Crystal record: Y2RhAl8 (P4/mmm)

The starting structure is a calculated one from the Alexandria database (agm005886989).

r2SCAN: meta-GGA DFT (our DFT code), gave the structure
PBEsol: plane-wave DFT (our DFT code), relaxed for itself
PET-OMat-S: machine-learned potential, relaxed for itself
HSE06: hybrid DFT (our DFT code), relaxed for itself

Computing times, on virtual CPUs of a shared AMD EPYC server
Method | k-points | One run
r2SCAN (our DFT code) | 7×7×3 | 28 s on 1 CPU
r2SCAN (VASP) | 7×7×3 | not given
PBEsol (our DFT code) | 7×7×3 | 17 s on 1 CPU
r2SCAN+D3(BJ)-ATM (our DFT code) | 7×7×3 | 18 s on 1 CPU
HSE06 (our DFT code) | 7×7×3 | 44 s on 4 CPUs
PET-OMat-S | n/a | under 1 s on 1 CPU
PBEsol+DMFT (w2dynamics) | 8×8×4 | not given
One run is the wall time to compute the 11-atom cell from scratch, at fixed geometry with those k-points, plus any analysis of its bands, orbitals and charges, which differs between methods. DMFT's k-points and times are for primitive cells, which can have fewer atoms, and one run covers its bands and all the iterations of its loop.

HSE06 tends to make a metal's bands too wide and its moments too large, so a GGA is often nearer to measurement. The density of states is a broadened average over interpolated bands, and can be 20% or more from the value at the Fermi level itself. The k-mesh alone can make changes of about 3% in the density of states, so its trend here is hardly resolved.

The crystal is tetragonal (P4/mmm). Its primitive cell in POSCAR format:
Y2RhAl8
1.0
4.2624 0 0
0 4.2624 0
0 0 11.155
Al Y Rh
8 2 1
Direct
0 0.5 0.5
0.5 0 0.5
0.5 0.5 0.3049
0.5 0.5 0.6951
0 0.5 0.1202
0 0.5 0.8798
0.5 0 0.1202
0.5 0 0.8798
0 0 0.3095
0 0 0.6905
0 0 0

Method | Formation energy (eV/atom) | Bulk modulus (GPa) | Density of states within 0.4 eV of E_F (states/eV per atom) | Shear modulus (GPa)
r2SCAN | −0.591 | n/a | 0.29 | n/a
PBEsol | −0.562 | 93 | 0.31 | 71
PET-OMat-S | −0.551 | 86 | n/a | 61
HSE06 | −0.646 | 92 | 0.26 | 73

At 0 K, PBEsol finds no imaginary vibration at the zone centre.